Relaxed structures: ScN

One point defect at a time was put into ScN: N vacancy; Sc vacancy; H interstitial. The perfect cell has 32 atoms. Its lattice was held, and the atoms relaxed.

A neutral H interstitial in ScN (Fm-3m), 32-atom cell, relaxed in PBEsol (VASP):
{"group": "R3m", "cell": {"a": 12.65, "c": 7.747}, "sites": [["H", "3a", 0, 0, 0.6358], ["N", "3a", 0, 0, 0.5001], ["N", "9b", 0.0831, 0.1662, 0.1713], ["N", "9b", 0.1657, 0.0828, 0.8345], ["N", "9b", 0.1674, 0.3348, 0.8372], ["N", "18c", 0.0004, 0.2508, 0.5039], ["Sc", "3a", 0, 0, 0.001], ["Sc", "9b", 0.0888, 0.1776, 0.6729], ["Sc", "9b", 0.1671, 0.3342, 0.3367], ["Sc", "9b", 0.1687, 0.0843, 0.3356], ["Sc", "18c", 0.001, 0.2499, 0.0042]]}
